Relaxed structures: Sc4InN5

In Sc4InN5, one N atom in 15 (next to 6 Sc) was replaced by C or O. All runs used one cell of 30 atoms, in which the atoms and the lattice relaxed.

C substituting for N (next to 6 Sc) in Sc4InN5 (C2/m), 1 in 15, relaxed in PBEsol:
{"group": "C2/m", "cell": {"a": 10.549, "b": 9.605, "c": 7.814, "beta": 119.26}, "sites": [["C", "2d", 0, 0.5, 0.5], ["In", "2b", 0, 0.5, 0], ["In", "4g", 0, 0.1666, 0], ["N", "4h", 0, 0.1656, 0.5], ["N", "4i", 0.1039, 0, 0.8927], ["N", "4i", 0.2056, 0.5, 0.3076], ["N", "8j", 0.1054, 0.3326, 0.8962], ["N", "8j", 0.2044, 0.1666, 0.308], ["Sc", "4i", 0.1011, 0, 0.4025], ["Sc", "4i", 0.2009, 0.5, 0.8016], ["Sc", "8j", 0.1003, 0.3322, 0.399], ["Sc", "8j", 0.1986, 0.1668, 0.7982]]}

O substituting for N (next to 6 Sc) in Sc4InN5 (C2/m), 1 in 15, relaxed in PBEsol:
{"group": "C2/m", "cell": {"a": 10.529, "b": 9.566, "c": 7.79, "beta": 119.33}, "sites": [["In", "2b", 0, 0.5, 0], ["In", "4g", 0, 0.1674, 0], ["N", "4h", 0, 0.1677, 0.5], ["N", "4i", 0.1053, 0, 0.8975], ["N", "4i", 0.2042, 0.5, 0.3089], ["N", "8j", 0.1038, 0.3342, 0.8929], ["N", "8j", 0.2059, 0.1669, 0.3089], ["O", "2d", 0, 0.5, 0.5], ["Sc", "4i", 0.1008, 0, 0.4027], ["Sc", "4i", 0.2046, 0.5, 0.8057], ["Sc", "8j", 0.1016, 0.3307, 0.3995], ["Sc", "8j", 0.1988, 0.1671, 0.7967]]}
